Computed properties of Bi2Ge3S3Te3 (R3m)

This crystal was modelled from Sc2Ge3S3Te3 (R3m; itself made from Ge3Sb2Te6 by substitution) by replacing Sc by Bi.

How was it computed?
The geometry is from r2SCAN+rVV10 (our DFT code, 500 eV cutoff) under symmetry constraints. Values from rVV10 (our DFT code) follow a separate relaxation.

Computing times, on virtual CPUs of a shared AMD EPYC server
Method | k-points | One run
r2SCAN+rVV10 (our DFT code) | 9×9×9 | 2.7 min on 2 CPUs
r2SCAN+rVV10 (VASP) | 9×9×9 | not given
rVV10 (our DFT code) | 9×9×9 | 1.7 min on 2 CPUs
MS1 (VASP) | 9×9×9 | not given
r2SCAN+SOC (our DFT code) | 9×9×9 | 2.4 min on 6 CPUs
HSE06 (our DFT code) | 9×9×9 | 2 min on 16 CPUs
HSE12s (our DFT code) | 5×5×5 | 47 s on 8 CPUs
One run is the wall time to compute the 11-atom cell from scratch, at fixed geometry with those k-points, plus any analysis of its bands, orbitals and charges, which differs between methods.

The formation energy's elemental references include the S8 molecule. The density of states is a broadened average over interpolated bands, and can be 20% or more from the value at the Fermi level itself.

What does the calculation predict?
Property | r2SCAN+rVV10 | rVV10
Formation energy (eV/atom) | −0.156 | −0.214
Volume per atom (Å³) | 26.45 | 28.12
Density of states within 0.4 eV of E_F (states/eV per atom) | 0.24 | 0.32

It has no band gap in r2SCAN+rVV10. It has none in HSE06 either.

Where are the atoms?
{"space_group": "R3m (No. 160, hexagonal axes)", "abc_angstrom": [4.028, 4.028, 62.133], "angles": [90, 90, 120], "sites": [["S", "3a", 0, 0, 0.28], ["S", "3a", 0, 0, 0.1012], ["S", "3a", 0, 0, 0.9968], ["Bi", "3a", 0, 0, 0.9229], ["Bi", "3a", 0, 0, 0.1847], ["Ge", "3a", 0, 0, 0.4517], ["Ge", "3a", 0, 0, 0.7338], ["Ge", "3a", 0, 0, 0.6465], ["Te", "3a", 0, 0, 0.5543], ["Te", "3a", 0, 0, 0.8201], ["Te", "3a", 0, 0, 0.377]]}